Relaxed structures: Y4Au3Li

In Y4Au3Li, every Y atom was replaced by La, Dy, Er or Lu. Each began in the structure of Y4Au3Li, and the atoms and the lattice relaxed within its symmetry.

Y4Au3Li (P4/mmm), relaxed in PBEsol (our DFT code):
{"group": "P4/mmm", "cell": {"a": 3.596, "c": 14.197}, "sites": [["Au", "1c", 0.5, 0.5, 0], ["Au", "2h", 0.5, 0.5, 0.253], ["Li", "1d", 0.5, 0.5, 0.5], ["Y", "2g", 0, 0, 0.1224], ["Y", "2g", 0, 0, 0.3647]]}

Y4Au3Li (P4/mmm), relaxed in HSE12s (our DFT code):
{"group": "P4/mmm", "cell": {"a": 3.622, "c": 14.575}, "sites": [["Au", "1c", 0.5, 0.5, 0], ["Au", "2h", 0.5, 0.5, 0.2529], ["Li", "1d", 0.5, 0.5, 0.5], ["Y", "2g", 0, 0, 0.1225], ["Y", "2g", 0, 0, 0.3653]]}

La4Au3Li (P4/mmm), relaxed in vdW-DF3-opt1 (Quantum ESPRESSO):
{"group": "P4/mmm", "cell": {"a": 3.786, "c": 14.806}, "sites": [["Au", "1c", 0.5, 0.5, 0], ["Au", "2h", 0.5, 0.5, 0.253], ["La", "2g", 0, 0, 0.1217], ["La", "2g", 0, 0, 0.3624], ["Li", "1d", 0.5, 0.5, 0.5]]}

La4Au3Li (P4/mmm), relaxed in r2SCAN (our DFT code):
{"group": "P4/mmm", "cell": {"a": 3.827, "c": 15.182}, "sites": [["Au", "1c", 0.5, 0.5, 0], ["Au", "2h", 0.5, 0.5, 0.2529], ["La", "2g", 0, 0, 0.1204], ["La", "2g", 0, 0, 0.3591], ["Li", "1d", 0.5, 0.5, 0.5]]}

Lu4Au3Li (P4/mmm), relaxed in r2SCAN (our DFT code):
{"group": "P4/mmm", "cell": {"a": 3.546, "c": 14.022}, "sites": [["Au", "1c", 0.5, 0.5, 0], ["Au", "2h", 0.5, 0.5, 0.2538], ["Li", "1d", 0.5, 0.5, 0.5], ["Lu", "2g", 0, 0, 0.1225], ["Lu", "2g", 0, 0, 0.3649]]}

Lu4Au3Li (P4/mmm), relaxed in HSE06 (our DFT code):
{"group": "P4/mmm", "cell": {"a": 3.553, "c": 14.246}, "sites": [["Au", "1c", 0.5, 0.5, 0], ["Au", "2h", 0.5, 0.5, 0.254], ["Li", "1d", 0.5, 0.5, 0.5], ["Lu", "2g", 0, 0, 0.1227], ["Lu", "2g", 0, 0, 0.3658]]}

Lu4Au3Li (P4/mmm), relaxed in HSE12s (our DFT code):
{"group": "P4/mmm", "cell": {"a": 3.562, "c": 14.285}, "sites": [["Au", "1c", 0.5, 0.5, 0], ["Au", "2h", 0.5, 0.5, 0.2536], ["Li", "1d", 0.5, 0.5, 0.5], ["Lu", "2g", 0, 0, 0.1226], ["Lu", "2g", 0, 0, 0.3656]]}

Lu4Au3Li (P4/mmm), held on the lattice of Y4Au3Li, relaxed in PBEsol (our DFT code):
{"group": "P4/mmm", "cell": {"a": 3.596, "c": 14.197}, "sites": [["Au", "1c", 0.5, 0.5, 0], ["Au", "2h", 0.5, 0.5, 0.2515], ["Li", "1d", 0.5, 0.5, 0.5], ["Lu", "2g", 0, 0, 0.1206], ["Lu", "2g", 0, 0, 0.3581]]}

Lu4Au3Li (P4/mmm), held on the lattice of Y4Au3Li, relaxed in r2SCAN (our DFT code):
{"group": "P4/mmm", "cell": {"a": 3.629, "c": 14.433}, "sites": [["Au", "1c", 0.5, 0.5, 0], ["Au", "2h", 0.5, 0.5, 0.2511], ["Li", "1d", 0.5, 0.5, 0.5], ["Lu", "2g", 0, 0, 0.1195], ["Lu", "2g", 0, 0, 0.3552]]}
